Crystal record: Ag2CoIn3Sn2 (Pm)

Ag2CoIn3Sn2 was derived from Ag2CuIn3Sn2 (Pm; itself made from Ag3Sn by substitution) by replacing Cu by Co.

Method
VASP relaxed the cell in PBE, with PBE PAW potentials (Co, Ag, In_d, Sn_d), a 500 eV cutoff, Gaussian smearing of 0.1 eV.

Computing times, on virtual CPUs of a shared server
Method | k-points | One run
PBE (VASP) | 5×8×6 | 2.9 min on 6 CPUs
TPSS (VASP) | 5×8×6 | 8 min on 12 CPUs
One run is the wall time to compute the 8-atom cell from scratch, at fixed geometry with those k-points, plus any analysis of its bands, orbitals and charges, which differs between methods.

The density of states is a broadened average over interpolated bands, and can be 20% or more from the value at the Fermi level itself. The properties listed below are for a state with no moment on Co.

Structure
{"space_group": "Pm (No. 6)", "abc_angstrom": [5.887, 4.263, 7.131], "angles": [90, 91.12, 90], "sites": [["Co", "1a", 0.5288, 0, 0.7901], ["Ag", "1b", 0.0461, 0.5, 0.3057], ["Ag", "1a", 0.7522, 0, 0.1707], ["In", "1a", 0.2596, 0, 0.0849], ["In", "1b", 0.2454, 0.5, 0.7486], ["In", "1b", 0.7504, 0.5, 0.9085], ["Sn", "1a", 0.8897, 0, 0.5834], ["Sn", "1b", 0.5277, 0.5, 0.4082]]}

Properties
Property | PBE
Formation energy (eV/atom) | 0.091
Volume per atom (Å³) | 22.37
Density of states at E_F (states/eV per atom) | 0.55

It has no band gap in PBE. The machine-learned potential SevenNet-l3i5 has no result, as it relaxes the crystal to another structure.

Stability
In PBE it is unstable against its elements.